Relaxed structures: ScPd3

In ScPd3, every Sc atom was replaced by V or La. Each began in the structure of ScPd3, and the atoms and the lattice relaxed within its symmetry.

ScPd3 (Pm-3m), relaxed in PBE (VASP):
{"group": "Pm-3m", "cell": {"a": 4.009}, "sites": [["Pd", "3c", 0, 0.5, 0.5], ["Sc", "1a", 0, 0, 0]]}

ScPd3 (Pm-3m), relaxed in RPBE (GPAW):
{"group": "Pm-3m", "cell": {"a": 4.042}, "sites": [["Pd", "3c", 0, 0.5, 0.5], ["Sc", "1a", 0, 0, 0]]}

ScPd3 (Pm-3m), relaxed in SCAN (GPAW):
{"group": "Pm-3m", "cell": {"a": 3.966}, "sites": [["Pd", "3c", 0, 0.5, 0.5], ["Sc", "1a", 0, 0, 0]]}

VPd3 (Pm-3m), spin-polarized, not the ground state, relaxed in PBE (VASP):
{"group": "Pm-3m", "cell": {"a": 3.897}, "sites": [["Pd", "3c", 0, 0.5, 0.5], ["V", "1a", 0, 0, 0]]}

VPd3 (Pm-3m), spin-polarized, not the ground state, relaxed in RPBE (GPAW):
{"group": "Pm-3m", "cell": {"a": 3.931}, "sites": [["Pd", "3c", 0, 0.5, 0.5], ["V", "1a", 0, 0, 0]]}

VPd3 (Pm-3m), spin-polarized, not the ground state, relaxed in SCAN (GPAW):
{"group": "Pm-3m", "cell": {"a": 3.87}, "sites": [["Pd", "3c", 0, 0.5, 0.5], ["V", "1a", 0, 0, 0]]}

LaPd3 (Pm-3m), relaxed in PBE (VASP):
{"group": "Pm-3m", "cell": {"a": 4.23}, "sites": [["La", "1a", 0, 0, 0], ["Pd", "3c", 0, 0.5, 0.5]]}

LaPd3 (Pm-3m), relaxed in RPBE (GPAW):
{"group": "Pm-3m", "cell": {"a": 4.278}, "sites": [["La", "1a", 0, 0, 0], ["Pd", "3c", 0, 0.5, 0.5]]}

LaPd3 (Pm-3m), relaxed in SCAN (GPAW):
{"group": "Pm-3m", "cell": {"a": 4.198}, "sites": [["La", "1a", 0, 0, 0], ["Pd", "3c", 0, 0.5, 0.5]]}

LaPd3 (Pm-3m), held on the lattice of ScPd3, relaxed in PBE (VASP):
{"group": "Pm-3m", "cell": {"a": 4.009}, "sites": [["La", "1a", 0, 0, 0], ["Pd", "3c", 0, 0.5, 0.5]]}

LaPd3 (Pm-3m), held on the lattice of ScPd3, relaxed in RPBE (GPAW):
{"group": "Pm-3m", "cell": {"a": 4.042}, "sites": [["La", "1a", 0, 0, 0], ["Pd", "3c", 0, 0.5, 0.5]]}

LaPd3 (Pm-3m), held on the lattice of ScPd3, relaxed in SCAN (GPAW):
{"group": "Pm-3m", "cell": {"a": 3.966}, "sites": [["La", "1a", 0, 0, 0], ["Pd", "3c", 0, 0.5, 0.5]]}
